Relaxed structures: Cu2CdSnSe4

In Cu2CdSnSe4, a fraction x of the Cu atoms was replaced by Ag. Every composition used one cell of 16 atoms with 4 of these sites, and the atoms and the lattice relaxed.

Cu2CdSnSe4 (Fmm2), relaxed in PBEsol (VASP):
{"group": "Fmm2", "cell": {"a": 8.222, "b": 8.228, "c": 11.394}, "sites": [["Cd", "4a", 0, 0, 0], ["Cu", "8b", 0.25, 0.25, 0.25], ["Se", "8c", 0, 0.2457, 0.6422], ["Se", "8d", 0.2457, 0, 0.3578], ["Sn", "4a", 0, 0, 0.5]]}

Cu2CdSnSe4 (Fmm2), relaxed in r2SCAN-L (VASP):
{"group": "Fmm2", "cell": {"a": 8.327, "b": 8.328, "c": 11.493}, "sites": [["Cd", "4a", 0, 0, 0.0001], ["Cu", "8b", 0.25, 0.25, 0.25], ["Se", "8c", 0, 0.2437, 0.6406], ["Se", "8d", 0.2439, 0, 0.3594], ["Sn", "4a", 0, 0, 0.4999]]}

CuAgCdSnSe4 (C2), relaxed in r2SCAN-L (VASP):
{"group": "C2", "cell": {"a": 8.504, "b": 11.762, "c": 6.017, "beta": 134.97}, "sites": [["Ag", "2b", 0, 0.25, 0.5], ["Cd", "2a", 0, 0.0001, 0], ["Cu", "2b", 0, 0.7502, 0.5], ["Se", "4c", 0.2254, 0.6324, 0.4847], ["Se", "4c", 0.2407, 0.8675, 0.9663], ["Sn", "2a", 0, 0.5, 0]]}

Ag2CdSnSe4 (Fmm2), relaxed in PBEsol (VASP):
{"group": "Fmm2", "cell": {"a": 8.466, "b": 8.472, "c": 12.159}, "sites": [["Ag", "8b", 0.25, 0.25, 0.25], ["Cd", "4a", 0, 0, 0], ["Se", "8c", 0, 0.2436, 0.6268], ["Se", "8d", 0.2436, 0, 0.3732], ["Sn", "4a", 0, 0, 0.5]]}

Ag2CdSnSe4 (Fmm2), relaxed in r2SCAN-L (VASP):
{"group": "Fmm2", "cell": {"a": 8.527, "b": 8.532, "c": 12.538}, "sites": [["Ag", "8b", 0.25, 0.25, 0.2501], ["Cd", "4a", 0, 0, 0], ["Se", "8c", 0, 0.2412, 0.623], ["Se", "8d", 0.2413, 0, 0.3769], ["Sn", "4a", 0, 0, 0.5]]}
